Relaxed structures: Al2Se3

A uniaxial stress strained Al2Se3 along [1-100]. Positive strain is tensile. The atoms and the rest of the lattice relaxed, so that the only stress is the imposed one.

Al2Se3 (P-3m1), unstable to distortion according to a learned potential, relaxed in PBE+D3(BJ) (VASP):
{"group": "P-3m1", "cell": {"a": 3.652, "c": 9.241}, "sites": [["Al", "2d", "1/3", "2/3", 0.8099], ["Se", "1a", 0, 0, 0], ["Se", "2d", "1/3", "2/3", 0.3239]]}

Al2Se3 (P-3m1), +0.8% uniaxial strain along [1-100], relaxed in PBE+D3(BJ) (VASP):
{"group": "C2/m", "cell": {"a": 6.377, "b": 3.645, "c": 9.229, "beta": 90.25}, "sites": [["Al", "4i", 0.1658, 0.5, 0.1903], ["Se", "2a", 0, 0, 0], ["Se", "4i", 0.1658, 0.5, 0.6762]]}

Al2Se3 (P-3m1), +1.6% uniaxial strain along [1-100], relaxed in PBE+D3(BJ) (VASP):
{"group": "C2/m", "cell": {"a": 6.428, "b": 3.637, "c": 9.216, "beta": 90.52}, "sites": [["Al", "4i", 0.1647, 0.5, 0.1905], ["Se", "2a", 0, 0, 0], ["Se", "4i", 0.165, 0.5, 0.6763]]}

Al2Se3 (P-3m1), +2.4% uniaxial strain along [1-100], relaxed in PBE+D3(BJ) (VASP):
{"group": "C2/m", "cell": {"a": 6.478, "b": 3.63, "c": 9.204, "beta": 90.8}, "sites": [["Al", "4i", 0.1634, 0.5, 0.1908], ["Se", "2a", 0, 0, 0], ["Se", "4i", 0.1646, 0.5, 0.6764]]}

Al2Se3 (P-3m1), +2.4% uniaxial strain along [1-100], other dimensions held, relaxed in PBE+D3(BJ) (VASP):
{"group": "C2/m", "cell": {"a": 6.478, "b": 3.652, "c": 9.241, "beta": 90.0}, "sites": [["Al", "4i", 0.1615, 0.5, 0.1901], ["Se", "2a", 0, 0, 0], ["Se", "4i", 0.1697, 0.5, 0.6779]]}
